CaMgCl4 (P4/mmm)

This crystal was built from CaF2 (Fm-3m) by replacing 50% of the Ca by Mg in an ordered pattern, then replacing F by Cl.

The geometry is from PBEsol (GPAW, 600 eV cutoff) under symmetry constraints. Single-point runs followed with G0W0@PBE (VASP). Values from the machine-learned potential PET-MAD-S 1.6 follow a separate relaxation.

Computing times, on virtual CPUs of a shared server
Method | k-points | One run
PBEsol (GPAW) | 6×6×4 | 2.1 min on 2 CPUs
HSE06 (Quantum ESPRESSO) | 3×3×2 | not given
G0W0@PBE (VASP) | 3×3×2 | not given
PET-MAD-S 1.6 | n/a | under 1 s on 1 CPU
One run is the wall time to compute the 6-atom cell from scratch, at fixed geometry with those k-points, plus any analysis of its bands, orbitals and charges, which differs between methods.

A machine-learned potential finds that this structure, once disturbed, distorts and gains at least 141 meV per atom. The G0W0@PBE k-mesh misses a band edge, which was reached by a step of 0.11 eV along the PBEsol bands.

Property | Method and value
Band gap (eV) | PBEsol gives 3.21, G0W0@PBE gives 5.63
Formation energy (eV/atom) | PBEsol gives −2.030, PET-MAD-S 1.6 gives −2.248
Volume per atom (Å³) | PBEsol gives 22.48, PET-MAD-S 1.6 gives 23.08
Highest TO phonon at Γ (cm⁻¹) | PET-MAD-S 1.6 gives 254

In PBEsol the gap is nearly direct; the valence edge is mainly Cl p; the conduction edge is mainly Mg s and Cl s.

At 0 K, PBEsol finds a vibration that is very soft or unstable.

The crystal is tetragonal (P4/mmm). Its primitive cell in JSON:
{"lattice_angstrom": [[3.2232, -3.2232, 0.0], [3.2232, 3.2232, 0.0], [0.0, 0.0, 6.4902]], "species": ["Cl", "Cl", "Cl", "Cl", "Ca", "Mg"], "fractional": [[0.0, 0.5, 0.74], [0.5, 0.0, 0.26], [0.0, 0.5, 0.26], [0.5, 0.0, 0.74], [0.0, 0.0, 0.0], [0.5, 0.5, 0.5]]}

Ca has 8 Cl at 2.84 Å; Mg has 8 Cl at 2.76 Å.